Relaxed structures: Ni3B2

In Ni3B2 at 6 GPa, every B atom was replaced by C, Al or P. Each began in the structure of Ni3B2, and the atoms and the lattice relaxed at 6 GPa within its symmetry.

Ni3B2 (P4/mbm), at 6 GPa, relaxed in r2SCAN (VASP):
{"group": "P4/mbm", "cell": {"a": 5.331, "c": 2.863}, "sites": [["B", "4g", 0.1222, 0.3778, 0], ["Ni", "2a", 0, 0, 0], ["Ni", "4h", 0.1673, 0.6673, 0.5]]}

Ni3B2 (P4/mbm), at 6 GPa, relaxed in mBEEF (VASP):
{"group": "P4/mbm", "cell": {"a": 5.292, "c": 2.869}, "sites": [["B", "4g", 0.1203, 0.3797, 0], ["Ni", "2a", 0, 0, 0], ["Ni", "4h", 0.1715, 0.6715, 0.5]]}

Ni3C2 (P4/mbm), at 6 GPa, relaxed in r2SCAN (VASP):
{"group": "P4/mbm", "cell": {"a": 4.86, "c": 3.65}, "sites": [["C", "4g", 0.1032, 0.3968, 0], ["Ni", "2a", 0, 0, 0], ["Ni", "4h", 0.185, 0.315, 0.5]]}

Ni3C2 (P4/mbm), at 6 GPa, relaxed in PBEsol (VASP):
{"group": "P4/mbm", "cell": {"a": 4.841, "c": 3.624}, "sites": [["C", "4g", 0.1041, 0.3959, 0], ["Ni", "2a", 0, 0, 0], ["Ni", "4h", 0.1878, 0.3122, 0.5]]}

Ni3C2 (P4/mbm), at 6 GPa, relaxed in mBEEF (VASP):
{"group": "P4/mbm", "cell": {"a": 4.822, "c": 3.686}, "sites": [["C", "4g", 0.1031, 0.3969, 0], ["Ni", "2a", 0, 0, 0], ["Ni", "4h", 0.1813, 0.3187, 0.5]]}

Ni3Al2 (P4/mbm), at 6 GPa, relaxed in r2SCAN (VASP):
{"group": "P4/mbm", "cell": {"a": 6.598, "c": 2.658}, "sites": [["Al", "4g", 0.152, 0.348, 0], ["Ni", "2a", 0, 0, 0], ["Ni", "4h", 0.1455, 0.6455, 0.5]]}

Ni3Al2 (P4/mbm), at 6 GPa, relaxed in PBEsol (VASP):
{"group": "P4/mbm", "cell": {"a": 6.589, "c": 2.662}, "sites": [["Al", "4g", 0.1525, 0.3475, 0], ["Ni", "2a", 0, 0, 0], ["Ni", "4h", 0.1451, 0.6451, 0.5]]}

Ni3Al2 (P4/mbm), at 6 GPa, relaxed in mBEEF (VASP):
{"group": "P4/mbm", "cell": {"a": 6.559, "c": 2.662}, "sites": [["Al", "4g", 0.1524, 0.3476, 0], ["Ni", "2a", 0, 0, 0], ["Ni", "4h", 0.1453, 0.6453, 0.5]]}

Ni3P2 (P4/mbm), at 6 GPa, relaxed in r2SCAN (VASP):
{"group": "P4/mbm", "cell": {"a": 5.621, "c": 3.606}, "sites": [["Ni", "2a", 0, 0, 0], ["Ni", "4h", 0.2205, 0.7205, 0.5], ["P", "4g", 0.1306, 0.3694, 0]]}

Ni3P2 (P4/mbm), at 6 GPa, relaxed in PBEsol (VASP):
{"group": "P4/mbm", "cell": {"a": 5.596, "c": 3.567}, "sites": [["Ni", "2a", 0, 0, 0], ["Ni", "4h", 0.2126, 0.7126, 0.5], ["P", "4g", 0.1315, 0.3685, 0]]}

Ni3P2 (P4/mbm), at 6 GPa, relaxed in mBEEF (VASP):
{"group": "P4/mbm", "cell": {"a": 5.585, "c": 3.572}, "sites": [["Ni", "2a", 0, 0, 0], ["Ni", "4h", 0.2141, 0.7141, 0.5], ["P", "4g", 0.1302, 0.3698, 0]]}
